Relaxed structures: Zr2PtCu

In Zr2PtCu, every Cu atom was replaced by Ni or Ag. Each began in the structure of Zr2PtCu, and the atoms and the lattice relaxed within its symmetry.

Zr2PtCu (P4/mmm), unstable to distortion according to a learned potential, relaxed in PBEsol (VASP):
{"group": "P4/mmm", "cell": {"a": 3.311, "c": 6.379}, "sites": [["Cu", "1b", 0, 0, 0.5], ["Pt", "1a", 0, 0, 0], ["Zr", "2h", 0.5, 0.5, 0.2553]]}

Zr2PtAg (P4/mmm), held on the lattice of Zr2PtCu, relaxed in PBEsol (VASP):
{"group": "P4/mmm", "cell": {"a": 3.31, "c": 6.38}, "sites": [["Ag", "1b", 0, 0, 0.5], ["Pt", "1a", 0, 0, 0], ["Zr", "2h", 0.5, 0.5, 0.242]]}
